Relaxed structures: HfZrNb2Ga2

The Hf and Zr atoms of HfZrNb2Ga2 were arranged in different patterns on the sites that they share. All patterns used one cell of 12 atoms with 4 of these sites, and the atoms and the lattice relaxed.

HfZrNb2Ga2 (P4/mmm), relaxed in r2SCAN (VASP):
{"group": "P4/mmm", "cell": {"a": 3.844, "c": 15.115}, "sites": [["Ga", "2g", 0, 0, 0.3645], ["Ga", "2h", 0.5, 0.5, 0.135], ["Hf", "2g", 0, 0, 0.1773], ["Nb", "2e", 0, 0.5, 0.5], ["Nb", "2f", 0, 0.5, 0], ["Zr", "2h", 0.5, 0.5, 0.3214]]}

HfZrNb2Ga2 (P4/mmm), relaxed in PBEsol (VASP):
{"group": "P4/mmm", "cell": {"a": 3.815, "c": 14.985}, "sites": [["Ga", "2g", 0, 0, 0.3644], ["Ga", "2h", 0.5, 0.5, 0.1352], ["Hf", "2g", 0, 0, 0.1776], ["Nb", "2e", 0, 0.5, 0.5], ["Nb", "2f", 0, 0.5, 0], ["Zr", "2h", 0.5, 0.5, 0.3215]]}

HfZrNb2Ga2 (I4mm), relaxed in r2SCAN (VASP):
{"group": "I4mm", "cell": {"a": 3.844, "c": 15.113}, "sites": [["Ga", "2a", 0, 0, 0.365], ["Ga", "2a", 0, 0, 0.6355], ["Hf", "2a", 0, 0, 0.8227], ["Nb", "4b", 0, 0.5, 0.4997], ["Zr", "2a", 0, 0, 0.1786]]}

HfZrNb2Ga2 (I4mm), relaxed in PBEsol (VASP):
{"group": "I4mm", "cell": {"a": 3.815, "c": 14.984}, "sites": [["Ga", "2a", 0, 0, 0.3648], ["Ga", "2a", 0, 0, 0.6357], ["Hf", "2a", 0, 0, 0.8225], ["Nb", "4b", 0, 0.5, 0.4998], ["Zr", "2a", 0, 0, 0.1786]]}

HfZrNb2Ga2 (P4/nmm), relaxed in PBEsol (VASP):
{"group": "P4/nmm", "origin": 2, "cell": {"a": 3.816, "c": 14.981}, "sites": [["Ga", "2c", 0.25, 0.25, 0.6131], ["Ga", "2c", 0.25, 0.25, 0.8839], ["Hf", "2c", 0.25, 0.25, 0.4281], ["Nb", "4f", 0.25, 0.75, 0.252], ["Zr", "2c", 0.25, 0.25, 0.0722]]}
